Relaxed structures: TiNbC2

Films of TiNbC2 with (10-10) faces were cut to different thicknesses. Each has the bulk's composition, and bare surfaces. Indices refer to the conventional cell of the ordered crystal (R-3m). On the cubic axes of the simpler crystal in which Ti and Nb aren't told apart, (10-10) is of the type {211}. The in-plane lattice was held at the bulk's, and all atoms relaxed.

The (10-10) surface of TiNbC2 (R-3m), 3.6 Å film, relaxed in PBE (GPAW):
16
Lattice="15.2538 0 0 0 3.1205 0 0 0 15.7024" pbc="T T F"
C 9.394 0 6.697
C 1.721 0 6.836
Ti 3.055 1.56 6.789
Nb 10.764 1.56 6.811
C 5.4 1.56 6.968
C 12.996 1.56 7.113
Ti 7.592 1.56 7.285
Nb 15.167 1.56 7.44
Nb 5.171 0 8.262
Ti 12.746 0 8.417
C 7.342 0 8.589
C 14.938 0 8.735
Ti 2.03 0 8.913
Nb 9.575 0 8.892
C 3.364 1.56 8.866
C 10.945 1.56 9.006

The (10-10) surface of TiNbC2 (R-3m), 4.5 Å film, relaxed in PBE (GPAW):
20
Lattice="15.2538 0 0 0 3.1205 0 0 0 16.6032" pbc="T T F"
C 6.342 1.56 6.591
Nb 10.121 1.56 6.718
C 13.903 1.56 6.675
Ti 2.518 1.56 6.769
Nb 5.249 0 7.249
Ti 12.832 0 7.332
C 1.388 0 7.396
C 8.954 0 7.443
C 11.421 1.56 8.236
Nb 0 1.56 8.302
Ti 7.627 1.56 8.302
C 3.833 1.56 8.367
C 6.299 0 9.16
C 13.865 0 9.207
Ti 2.422 0 9.271
Nb 10.005 0 9.354
Ti 12.736 1.56 9.835
C 1.351 1.56 9.928
Nb 5.133 1.56 9.885
C 8.912 1.56 10.012

The (10-10) surface of TiNbC2 (R-3m), 5.4 Å film, relaxed in PBE (GPAW):
24
Lattice="15.2538 0 0 0 3.1205 0 0 0 17.5039" pbc="T T F"
C 6.31 1.56 6.664
C 13.823 1.56 6.656
Ti 2.54 1.56 6.751
Nb 10.148 1.56 6.771
C 1.393 0 7.312
Nb 5.223 0 7.389
C 8.976 0 7.38
Ti 12.787 0 7.425
Nb 15.208 1.56 8.092
Ti 7.594 1.56 8.226
C 3.778 1.56 8.345
C 11.427 1.56 8.336
C 6.391 0 9.159
C 13.996 0 9.168
Ti 2.575 0 9.278
Nb 10.215 0 9.412
C 1.193 1.56 10.124
Nb 4.947 1.56 10.115
Ti 12.636 1.56 10.079
C 8.776 1.56 10.192
Nb 0.021 0 10.732
C 3.859 0 10.84
Ti 7.629 0 10.753
C 11.6 0 10.848
